Relaxed structures: TaN

One point defect at a time was put into TaN: N vacancy; Ta vacancy. The perfect cell has 36 atoms. Its lattice was held, and the atoms relaxed.

A neutral N vacancy in TaN (I41md), 36-atom cell, spin-polarized, relaxed in r2SCAN:
{"group": "Imm2", "cell": {"a": 8.706, "b": 8.706, "c": 10.233}, "sites": [["N", "2a", 0, 0, 0.8361], ["N", "4c", 0.163, 0, 0.585], ["N", "4c", 0.1676, 0.5, 0.3339], ["N", "4d", 0, 0.1676, 0.0854], ["N", "4d", 0, 0.3366, 0.8369], ["N", "8e", 0.1655, 0.1671, 0.3355], ["N", "8e", 0.1664, 0.3336, 0.5848], ["Ta", "2a", 0, 0, 0.4176], ["Ta", "2b", 0, 0.5, 0.6672], ["Ta", "4c", 0.1664, 0, 0.1664], ["Ta", "4c", 0.17, 0.5, 0.9165], ["Ta", "4d", 0, 0.167, 0.6661], ["Ta", "4d", 0, 0.3338, 0.4153], ["Ta", "8e", 0.1661, 0.1675, 0.9172], ["Ta", "8e", 0.1703, 0.3348, 0.1666]]}

A neutral N vacancy in TaN (I41md), 36-atom cell, spin-polarized, relaxed in PBEsol (doubtful):
{"group": "Imm2", "cell": {"a": 8.663, "b": 8.663, "c": 10.199}, "sites": [["N", "2a", 0, 0, 0.8357], ["N", "4c", 0.166, 0, 0.5847], ["N", "4c", 0.1676, 0.5, 0.3345], ["N", "4d", 0, 0.1668, 0.0856], ["N", "4d", 0, 0.3356, 0.8358], ["N", "8e", 0.1656, 0.1675, 0.335], ["N", "8e", 0.1663, 0.3333, 0.5846], ["Ta", "2a", 0, 0, 0.4172], ["Ta", "2b", 0, 0.5, 0.6667], ["Ta", "4c", 0.1667, 0, 0.1667], ["Ta", "4c", 0.1681, 0.5, 0.9151], ["Ta", "4d", 0, 0.1664, 0.666], ["Ta", "4d", 0, 0.3339, 0.4163], ["Ta", "8e", 0.1661, 0.1675, 0.9175], ["Ta", "8e", 0.1682, 0.3344, 0.1676]]}

A neutral Ta vacancy in TaN (I41md), 36-atom cell, relaxed in r2SCAN:
{"group": "Imm2", "cell": {"a": 8.706, "b": 8.706, "c": 10.233}, "sites": [["N", "2a", 0, 0, 0.8322], ["N", "2b", 0, 0.5, 0.087], ["N", "4c", 0.1652, 0.5, 0.3372], ["N", "4c", 0.1664, 0, 0.5855], ["N", "4d", 0, 0.1639, 0.0858], ["N", "4d", 0, 0.3287, 0.8433], ["N", "8e", 0.1672, 0.1648, 0.3338], ["N", "8e", 0.1751, 0.3273, 0.5791], ["Ta", "2a", 0, 0, 0.4171], ["Ta", "4c", 0.1638, 0.5, 0.9166], ["Ta", "4c", 0.1737, 0, 0.1632], ["Ta", "4d", 0, 0.1766, 0.6676], ["Ta", "4d", 0, 0.3293, 0.4224], ["Ta", "8e", 0.1657, 0.1682, 0.9169], ["Ta", "8e", 0.167, 0.3334, 0.1668]]}

A neutral Ta vacancy in TaN (I41md), 36-atom cell, relaxed in PBEsol:
{"group": "Imm2", "cell": {"a": 8.663, "b": 8.663, "c": 10.199}, "sites": [["N", "2a", 0, 0, 0.8315], ["N", "2b", 0, 0.5, 0.0862], ["N", "4c", 0.1654, 0.5, 0.3364], ["N", "4c", 0.1664, 0, 0.5854], ["N", "4d", 0, 0.1639, 0.0855], ["N", "4d", 0, 0.3284, 0.8431], ["N", "8e", 0.1668, 0.165, 0.334], ["N", "8e", 0.1746, 0.3269, 0.5793], ["Ta", "2a", 0, 0, 0.4174], ["Ta", "4c", 0.1638, 0.5, 0.9161], ["Ta", "4c", 0.1733, 0, 0.1638], ["Ta", "4d", 0, 0.1765, 0.6678], ["Ta", "4d", 0, 0.3307, 0.4228], ["Ta", "8e", 0.166, 0.1679, 0.9172], ["Ta", "8e", 0.1668, 0.3333, 0.1667]]}
